Relaxed structures: MgTaIr2

In MgTaIr2, every Ir atom was replaced by Co or Ru. Each began in the structure of MgTaIr2, and the atoms and the lattice relaxed within its symmetry.

MgTaIr2 (Fm-3m), unstable to distortion according to a learned potential, relaxed in r2SCAN (VASP):
{"group": "Fm-3m", "cell": {"a": 6.285}, "sites": [["Ir", "8c", 0.25, 0.25, 0.25], ["Mg", "4a", 0, 0, 0], ["Ta", "4b", 0, 0, 0.5]]}

MgTaIr2 (Fm-3m), unstable to distortion according to a learned potential, relaxed in PBEsol (VASP):
{"group": "Fm-3m", "cell": {"a": 6.26}, "sites": [["Ir", "8c", 0.25, 0.25, 0.25], ["Mg", "4a", 0, 0, 0], ["Ta", "4b", 0, 0, 0.5]]}

MgTaIr2 (Fm-3m), unstable to distortion according to a learned potential, relaxed in N12 (VASP):
{"group": "Fm-3m", "cell": {"a": 6.25}, "sites": [["Ir", "8c", 0.25, 0.25, 0.25], ["Mg", "4a", 0, 0, 0], ["Ta", "4b", 0, 0, 0.5]]}

MgTaIr2 (Fm-3m), unstable to distortion according to a learned potential, relaxed in LDA (Quantum ESPRESSO):
{"group": "Fm-3m", "cell": {"a": 6.207}, "sites": [["Ir", "8c", 0.25, 0.25, 0.25], ["Mg", "4a", 0, 0, 0], ["Ta", "4b", 0, 0, 0.5]]}

MgTaCo2 (Fm-3m), spin-polarized, relaxed in N12 (VASP):
{"group": "Fm-3m", "cell": {"a": 5.953}, "sites": [["Co", "8c", 0.25, 0.25, 0.25], ["Mg", "4a", 0, 0, 0], ["Ta", "4b", 0, 0, 0.5]]}

MgTaRu2 (Fm-3m), relaxed in r2SCAN (VASP):
{"group": "Fm-3m", "cell": {"a": 6.224}, "sites": [["Mg", "4a", 0, 0, 0], ["Ru", "8c", 0.25, 0.25, 0.25], ["Ta", "4b", 0, 0, 0.5]]}

MgTaRu2 (Fm-3m), relaxed in N12 (VASP):
{"group": "Fm-3m", "cell": {"a": 6.193}, "sites": [["Mg", "4a", 0, 0, 0], ["Ru", "8c", 0.25, 0.25, 0.25], ["Ta", "4b", 0, 0, 0.5]]}

MgTaRu2 (Fm-3m), relaxed in LDA (Quantum ESPRESSO):
{"group": "Fm-3m", "cell": {"a": 6.14}, "sites": [["Mg", "4a", 0, 0, 0], ["Ru", "8c", 0.25, 0.25, 0.25], ["Ta", "4b", 0, 0, 0.5]]}

MgTaCo2 (Fm-3m), held on the lattice of MgTaIr2, spin-polarized, relaxed in r2SCAN (VASP):
{"group": "Fm-3m", "cell": {"a": 6.285}, "sites": [["Co", "8c", 0.25, 0.25, 0.25], ["Mg", "4a", 0, 0, 0], ["Ta", "4b", 0, 0, 0.5]]}

MgTaCo2 (Fm-3m), held on the lattice of MgTaIr2, spin-polarized, relaxed in PBEsol (VASP):
{"group": "Fm-3m", "cell": {"a": 6.26}, "sites": [["Co", "8c", 0.25, 0.25, 0.25], ["Mg", "4a", 0, 0, 0], ["Ta", "4b", 0, 0, 0.5]]}

MgTaCo2 (Fm-3m), held on the lattice of MgTaIr2, spin-polarized, relaxed in N12 (VASP):
{"group": "Fm-3m", "cell": {"a": 6.25}, "sites": [["Co", "8c", 0.25, 0.25, 0.25], ["Mg", "4a", 0, 0, 0], ["Ta", "4b", 0, 0, 0.5]]}

MgTaCo2 (Fm-3m), held on the lattice of MgTaIr2, spin-polarized, relaxed in LDA (Quantum ESPRESSO):
{"group": "Fm-3m", "cell": {"a": 6.207}, "sites": [["Co", "8c", 0.25, 0.25, 0.25], ["Mg", "4a", 0, 0, 0], ["Ta", "4b", 0, 0, 0.5]]}
